Relaxed structures: Ti3Al

In Ti3Al, one Ti atom in 18 was replaced by Ag, Cd or Pb. All runs used one cell of 24 atoms, in which the atoms and the lattice relaxed.

Ti3Al (P63/mmc), relaxed in SG4 (VASP):
{"group": "P6_3/mmc", "cell": {"a": 5.696, "c": 4.607}, "sites": [["Al", "2d", "1/3", "2/3", 0.75], ["Ti", "6h", 0.1694, 0.3387, 0.25]]}

Ag substituting for Ti in Ti3Al (P63/mmc), 1 in 18, spin-polarized, relaxed in r2SCAN (VASP):
24
Lattice="5.7566 0 4.6221 -2.884 4.9778 4.6292 -2.884 -4.9778 4.6292" pbc="T T T"
Ti -1.48 -0.858 3.451
Ti 1.47 -0.834 3.452
Ti -0.051 1.694 3.461
Ti -1.469 -4.129 5.774
Al -2.897 -1.687 5.778
Ag -0.005 -1.699 5.784
Al 2.888 -1.687 5.789
Ti 4.239 0.844 5.776
Ti -1.422 0.88 5.786
Ti 1.413 0.88 5.781
Ti -2.872 3.288 5.813
Al -0.005 3.347 5.784
Al -0.031 -3.321 8.094
Ti 2.874 -3.332 8.095
Ti 1.47 -0.858 8.116
Ti -4.276 -0.838 8.095
Ti -1.48 -0.834 8.115
Al -2.863 1.657 8.102
Ti 0.042 1.694 8.106
Al 2.874 1.652 8.095
Ti 1.383 4.14 8.101
Ti -0.022 -1.69 10.383
Ti -1.425 0.848 10.422
Ti 1.508 0.844 10.413

Ag substituting for Ti in Ti3Al (P63/mmc), 1 in 18, spin-polarized, relaxed in PBEsol (VASP):
24
Lattice="5.6875 0 4.5899 -2.8524 4.9291 4.6006 -2.8524 -4.9291 4.6006" pbc="T T T"
Ti -1.465 -0.841 3.425
Ti 1.449 -0.812 3.424
Ti -0.046 1.67 3.441
Ti -1.456 -4.107 5.733
Al -2.856 -1.67 5.742
Ag -0.007 -1.686 5.746
Ti 4.193 0.836 5.738
Ti -1.409 0.864 5.747
Ti 1.395 0.864 5.746
Al -0.007 3.311 5.746
Al 2.841 -1.67 5.751
Ti -2.839 3.264 5.778
Al -0.034 -3.284 8.038
Ti 2.837 -3.31 8.041
Ti -4.23 -0.826 8.041
Al 2.837 1.639 8.041
Ti -1.463 -0.812 8.068
Ti 1.451 -0.841 8.067
Al -2.833 1.645 8.055
Ti 0.032 1.67 8.051
Ti 1.363 4.104 8.052
Ti -0.028 -1.665 10.316
Ti 1.48 0.836 10.345
Ti -1.411 0.822 10.36

Cd substituting for Ti in Ti3Al (P63/mmc), 1 in 18, relaxed in r2SCAN (VASP):
24
Lattice="5.799 0 4.6406 -2.9022 4.9643 4.6439 -2.9022 -4.9643 4.6439" pbc="T T T"
Ti 1.504 -0.832 3.448
Ti -1.51 -0.858 3.453
Ti -0.043 1.668 3.48
Ti -1.461 -4.118 5.797
Al -2.945 -1.682 5.804
Cd -0.002 -1.66 5.804
Al 2.94 -1.682 5.803
Ti 4.277 0.847 5.798
Ti -1.449 0.884 5.801
Ti 1.444 0.884 5.806
Ti -2.885 3.299 5.835
Al -0.002 3.33 5.804
Al -0.023 -3.319 8.141
Ti 2.897 -3.344 8.124
Ti -4.306 -0.844 8.126
Al -2.884 1.645 8.11
Ti 0.038 1.668 8.127
Al 2.897 1.656 8.124
Ti 1.399 4.121 8.125
Ti 1.505 -0.858 8.154
Ti -1.509 -0.832 8.159
Ti -0.022 -1.666 10.415
Ti 1.517 0.847 10.449
Ti -1.446 0.846 10.454

Cd substituting for Ti in Ti3Al (P63/mmc), 1 in 18, relaxed in PBEsol (VASP):
24
Lattice="5.733 0 4.6057 -2.8725 4.9171 4.6132 -2.8725 -4.9171 4.6132" pbc="T T T"
Ti -1.493 -0.841 3.425
Ti 1.485 -0.818 3.42
Ti -0.043 1.645 3.456
Ti -1.455 -4.098 5.754
Al -2.907 -1.665 5.766
Al 2.897 -1.665 5.761
Cd -0.005 -1.647 5.763
Ti 4.234 0.841 5.756
Ti -1.437 0.873 5.763
Ti 1.427 0.873 5.764
Ti -2.855 3.274 5.799
Al -0.005 3.297 5.763
Al -0.025 -3.285 8.081
Ti 2.861 -3.315 8.066
Ti -4.265 -0.831 8.07
Ti -1.495 -0.818 8.107
Ti 1.483 -0.841 8.102
Al -2.858 1.632 8.059
Ti 0.033 1.645 8.071
Al 2.861 1.642 8.066
Ti 1.382 4.086 8.07
Ti -0.028 -1.643 10.341
Ti -1.427 0.819 10.385
Ti 1.488 0.841 10.377

Pb substituting for Ti in Ti3Al (P63/mmc), 1 in 18, relaxed in r2SCAN (VASP):
24
Lattice="5.8966 0 4.6524 -2.9512 4.9184 4.6561 -2.9512 -4.9184 4.6561" pbc="T T T"
Ti 1.561 -0.861 3.447
Ti -1.577 -0.894 3.452
Ti -0.041 1.611 3.509
Ti -1.465 -4.036 5.818
Al -3.042 -1.666 5.834
Al 3.037 -1.666 5.803
Pb -0.002 -1.54 5.819
Ti -1.519 0.907 5.808
Ti 1.514 0.907 5.829
Ti 4.362 0.853 5.83
Ti -2.929 3.316 5.846
Al -0.002 3.306 5.819
Ti 2.946 -3.369 8.145
Al -2.94 1.608 8.072
Ti 0.036 1.611 8.128
Al 2.946 1.64 8.145
Ti 1.414 4.062 8.135
Al -0.016 -3.31 8.221
Ti -4.37 -0.856 8.158
Ti -1.566 -0.861 8.19
Ti 1.572 -0.894 8.185
Ti -0.027 -1.603 10.447
Ti -1.491 0.882 10.475
Ti 1.53 0.853 10.459

Pb substituting for Ti in Ti3Al (P63/mmc), 1 in 18, relaxed in PBEsol (VASP):
24
Lattice="5.8293 0 4.6243 -2.9144 4.8771 4.6239 -2.9144 -4.8771 4.6239" pbc="T T T"
Ti -1.557 -0.876 3.424
Ti 1.543 -0.843 3.421
Ti -0.038 1.594 3.486
Ti -1.452 -4.019 5.777
Al -3 -1.653 5.796
Al 3.001 -1.653 5.765
Pb 0 -1.535 5.78
Ti 4.321 0.841 5.791
Ti -1.497 0.898 5.766
Ti 1.497 0.898 5.794
Ti -2.891 3.291 5.805
Al 0 3.276 5.78
Al -2.904 1.597 8.019
Ti 2.915 -3.341 8.092
Ti 1.557 -0.876 8.136
Ti -4.323 -0.846 8.102
Ti -1.543 -0.843 8.139
Ti 0.039 1.594 8.074
Al 2.915 1.63 8.092
Ti 1.409 4.031 8.083
Al -0.01 -3.28 8.165
Ti -0.023 -1.586 10.379
Ti 1.508 0.841 10.393
Ti -1.462 0.858 10.407

Pb substituting for Ti in Ti3Al (P63/mmc), 1 in 18, relaxed in SG4 (VASP):
24
Lattice="5.8421 0 4.6289 -2.9213 4.8858 4.6291 -2.9213 -4.8858 4.6291" pbc="T T T"
Ti -1.558 -0.88 3.43
Ti 1.546 -0.845 3.427
Ti -0.039 1.597 3.489
Ti -1.455 -4.021 5.782
Al -3.007 -1.656 5.801
Al 3.007 -1.656 5.772
Pb 0 -1.538 5.786
Ti 4.329 0.843 5.797
Ti -1.498 0.899 5.773
Ti 1.498 0.899 5.799
Ti -2.899 3.297 5.81
Al 0 3.282 5.786
Al -2.91 1.6 8.028
Ti 2.921 -3.347 8.101
Ti 1.557 -0.88 8.143
Ti -4.332 -0.849 8.109
Ti -1.546 -0.845 8.146
Ti 0.038 1.597 8.084
Al 2.921 1.632 8.101
Ti 1.411 4.037 8.092
Al -0.012 -3.285 8.174
Ti -0.023 -1.589 10.392
Ti 1.512 0.843 10.404
Ti -1.467 0.865 10.42
